Relaxed structures: Sn4GeSe5

In Sn4GeSe5, every Ge atom was replaced by Zn, Cd or Pb. Each began in the structure of Sn4GeSe5, and the atoms and the lattice relaxed within its symmetry.

Sn4GeSe5 (I4), relaxed in LDA (our DFT code):
{"group": "I4", "cell": {"a": 9.213, "c": 5.859}, "sites": [["Ge", "2a", 0, 0, 0.4847], ["Se", "2a", 0, 0, 0.0374], ["Se", "8c", 0.0985, 0.2897, 0.5175], ["Sn", "8c", 0.099, 0.3004, 0.0049]]}

Sn4ZnSe5 (I4), unstable to distortion according to a learned potential, relaxed in LDA (our DFT code):
{"group": "I4", "cell": {"a": 9.093, "c": 5.916}, "sites": [["Se", "2a", 0, 0, 0.0377], ["Se", "8c", 0.0959, 0.2711, 0.5243], ["Sn", "8c", 0.0997, 0.2987, 0.0054], ["Zn", "2a", 0, 0, 0.4551]]}

Sn4CdSe5 (I4/m), relaxed in PBEsol (VASP):
{"group": "I4/m", "cell": {"a": 9.304, "c": 5.93}, "sites": [["Cd", "2b", 0, 0, 0.5], ["Se", "2a", 0, 0, 0], ["Se", "8h", 0.0969, 0.2894, 0.5], ["Sn", "8h", 0.1021, 0.2974, 0]]}

Sn4CdSe5 (I4/m), relaxed in LDA (our DFT code):
{"group": "I4/m", "cell": {"a": 9.21, "c": 5.872}, "sites": [["Cd", "2b", 0, 0, 0.5], ["Se", "2a", 0, 0, 0], ["Se", "8h", 0.0966, 0.2887, 0.5], ["Sn", "8h", 0.1018, 0.2974, 0]]}

Sn4PbSe5 (I4/m), relaxed in LDA (our DFT code):
{"group": "I4/m", "cell": {"a": 9.369, "c": 5.927}, "sites": [["Pb", "2b", 0, 0, 0.5], ["Se", "2a", 0, 0, 0], ["Se", "8h", 0.1008, 0.305, 0.5], ["Sn", "8h", 0.1013, 0.2999, 0]]}

Sn4CdSe5 (I4), held on the lattice of Sn4GeSe5, relaxed in PBEsol (VASP):
{"group": "I4", "cell": {"a": 9.305, "c": 5.915}, "sites": [["Cd", "2a", 0, 0, 0.5117], ["Se", "2a", 0, 0, 0.0111], ["Se", "8c", 0.0969, 0.2895, 0.511], ["Sn", "8c", 0.1021, 0.2974, 0.0112]]}

Sn4CdSe5 (I4), held on the lattice of Sn4GeSe5, relaxed in LDA (our DFT code):
{"group": "I4", "cell": {"a": 9.222, "c": 5.859}, "sites": [["Cd", "2a", 0, 0, 0.5121], ["Se", "2a", 0, 0, 0.0111], ["Se", "8c", 0.0965, 0.2888, 0.5109], ["Sn", "8c", 0.102, 0.2974, 0.0112]]}
